Relaxed structures: SiTe2

A uniaxial stress strained SiTe2 along [11-20]. Positive strain is tensile. The atoms and the rest of the lattice relaxed, so that the only stress is the imposed one.

SiTe2 (P-3m1), relaxed in BEEF-vdW (VASP):
{"group": "P-3m1", "cell": {"a": 3.815, "c": 6.992}, "sites": [["Si", "1a", 0, 0, 0], ["Te", "2d", "1/3", "2/3", 0.2335]]}

SiTe2 (P-3m1), -3% uniaxial strain along [11-20], relaxed in r2SCAN+D3(BJ) (our DFT code):
{"group": "C2/m", "cell": {"a": 6.659, "b": 3.666, "c": 6.758, "beta": 90.43}, "sites": [["Si", "2a", 0, 0, 0], ["Te", "4i", 0.1678, 0.5, 0.7616]]}

SiTe2 (P-3m1), -3% uniaxial strain along [11-20], relaxed in rVV10 (our DFT code):
{"group": "C2/m", "cell": {"a": 6.79, "b": 3.725, "c": 6.757, "beta": 90.71}, "sites": [["Si", "2a", 0, 0, 0], ["Te", "4i", 0.1667, 0.5, 0.7544]]}

SiTe2 (P-3m1), -3% uniaxial strain along [11-20], relaxed in BEEF-vdW (VASP):
{"group": "C2/m", "cell": {"a": 6.735, "b": 3.7, "c": 7.013, "beta": 90.22}, "sites": [["Si", "2a", 0, 0, 0], ["Te", "4i", 0.1684, 0.5, 0.7667]]}

SiTe2 (P-3m1), -1.5% uniaxial strain along [11-20], relaxed in r2SCAN+D3(BJ) (our DFT code):
{"group": "C2/m", "cell": {"a": 6.607, "b": 3.723, "c": 6.745, "beta": 90.23}, "sites": [["Si", "2a", 0, 0, 0], ["Te", "4i", 0.1674, 0.5, 0.7615]]}

SiTe2 (P-3m1), -1.5% uniaxial strain along [11-20], relaxed in rVV10 (our DFT code):
{"group": "C2/m", "cell": {"a": 6.717, "b": 3.783, "c": 6.752, "beta": 90.33}, "sites": [["Si", "2a", 0, 0, 0], ["Te", "4i", 0.1668, 0.5, 0.7542]]}

SiTe2 (P-3m1), -1.5% uniaxial strain along [11-20], relaxed in BEEF-vdW (VASP):
{"group": "C2/m", "cell": {"a": 6.672, "b": 3.758, "c": 7.004, "beta": 90.1}, "sites": [["Si", "2a", 0, 0, 0], ["Te", "4i", 0.1676, 0.5, 0.7665]]}

SiTe2 (P-3m1), +1.5% uniaxial strain along [11-20], relaxed in r2SCAN+D3(BJ) (our DFT code):
{"group": "C2/m", "cell": {"a": 6.479, "b": 3.836, "c": 6.725, "beta": 90.28}, "sites": [["Si", "2a", 0, 0, 0], ["Te", "4i", 0.1653, 0.5, 0.2384]]}

SiTe2 (P-3m1), +1.5% uniaxial strain along [11-20], relaxed in rVV10 (our DFT code):
{"group": "C2/m", "cell": {"a": 6.593, "b": 3.898, "c": 6.722, "beta": 90.54}, "sites": [["Si", "2a", 0, 0, 0], ["Te", "4i", 0.1667, 0.5, 0.2461]]}

SiTe2 (P-3m1), +1.5% uniaxial strain along [11-20], relaxed in BEEF-vdW (VASP):
{"group": "C2/m", "cell": {"a": 6.541, "b": 3.872, "c": 6.981, "beta": 90.26}, "sites": [["Si", "2a", 0, 0, 0], ["Te", "4i", 0.1655, 0.5, 0.2336]]}

SiTe2 (P-3m1), +3% uniaxial strain along [11-20], relaxed in r2SCAN+D3(BJ) (our DFT code):
{"group": "C2/m", "cell": {"a": 6.412, "b": 3.893, "c": 6.724, "beta": 90.76}, "sites": [["Si", "2a", 0, 0, 0], ["Te", "4i", 0.1646, 0.5, 0.2381]]}

SiTe2 (P-3m1), +3% uniaxial strain along [11-20], relaxed in rVV10 (our DFT code):
{"group": "C2/m", "cell": {"a": 6.528, "b": 3.956, "c": 6.708, "beta": 91.28}, "sites": [["Si", "2a", 0, 0, 0], ["Te", "4i", 0.167, 0.5, 0.2459]]}

SiTe2 (P-3m1), +3% uniaxial strain along [11-20], relaxed in BEEF-vdW (VASP):
{"group": "C2/m", "cell": {"a": 6.466, "b": 3.929, "c": 6.984, "beta": 90.82}, "sites": [["Si", "2a", 0, 0, 0], ["Te", "4i", 0.1645, 0.5, 0.233]]}

SiTe2 (P-3m1), +3% uniaxial strain along [11-20], other dimensions held, relaxed in r2SCAN+D3(BJ) (our DFT code):
{"group": "C2/m", "cell": {"a": 6.546, "b": 3.893, "c": 6.736, "beta": 90.0}, "sites": [["Si", "2a", 0, 0, 0], ["Te", "4i", 0.1641, 0.5, 0.7633]]}

SiTe2 (P-3m1), +3% uniaxial strain along [11-20], other dimensions held, relaxed in rVV10 (our DFT code):
{"group": "C2/m", "cell": {"a": 6.652, "b": 3.956, "c": 6.744, "beta": 90.0}, "sites": [["Si", "2a", 0, 0, 0], ["Te", "4i", 0.1644, 0.5, 0.756]]}

SiTe2 (P-3m1), +3% uniaxial strain along [11-20], other dimensions held, relaxed in BEEF-vdW (VASP):
{"group": "C2/m", "cell": {"a": 6.607, "b": 3.929, "c": 7.0, "beta": 90.0}, "sites": [["Si", "2a", 0, 0, 0], ["Te", "4i", 0.1639, 0.5, 0.7685]]}
